Monoclinic SiGe5O12 from first principles

SiGe5O12 was derived from SiO2 (Ibam) by replacing 83.3% of the Si by Ge in an ordered pattern.

Method
Structure relaxed by r2SCAN in the program VASP. Also run on that structure: the hybrid HSE06 (VASP). Relaxed separately: PBEsol (GPAW).

Computing times, on virtual CPUs of a shared AMD EPYC server
Method | k-points | One run
r2SCAN (VASP) | 5×5×5 | not given
PBEsol (GPAW) | 5×5×5 | 7.3 min on 8 CPUs
MS2 (VASP) | 5×5×5 | not given
HSE06 (VASP) | 3×3×3 | not given
One run is the wall time to compute the 18-atom cell from scratch, at fixed geometry with those k-points, plus any analysis of its bands, orbitals and charges, which differs between methods.

A machine-learned potential finds that this structure, once disturbed, distorts and gains at least 24 meV per atom.

Structure
The crystal is monoclinic (Cm). Its primitive cell in extended XYZ format, in Å:
18
Lattice="-2.4482 5.6242 4.7064 2.4482 -5.6242 4.7064 2.4253 5.6132 -4.7064" pbc="T T T"
O 0.675 3.482 4.706
O 1.814 2.302 0
O 0.663 7.768 0
O 1.926 -2.216 4.706
O 1.038 1.023 6.17
O 1.398 4.599 -1.328
O 1.398 4.599 1.328
O 1.038 1.023 3.243
O -1.407 4.617 3.247
O 3.729 0.932 1.437
O 1.281 6.556 3.269
O 1.042 -1.008 1.459
Ge 2.382 5.6 2.334
Ge 2.382 5.6 -2.334
Ge 1.378 1.869 4.706
Ge -1.058 3.765 4.706
Ge 3.503 1.869 0
Si 1.071 3.752 0

Properties
Property | r2SCAN | HSE06 | PBEsol
Band gap (eV) | 4.19 | 5.51 | 3.23
Formation energy (eV/atom) | −1.958 | n/a | −1.775
Volume per atom (Å³) | 14.32 | n/a | 14.75
Harmonic-mean electron mass (m_e) | 0.445 | n/a | 0.447

In r2SCAN the gap is indirect; the valence edge is mainly O p; the conduction edge is mainly Ge s and O s.

Experiment
A sample of this composition has been made, with a cell that fits P3121 (Lignie et al., 2012).

Stability
At 0 K, the machine-learned potential MACE-MPA-0 finds it unstable, with imaginary vibration at the zone centre (down to 70i cm⁻¹).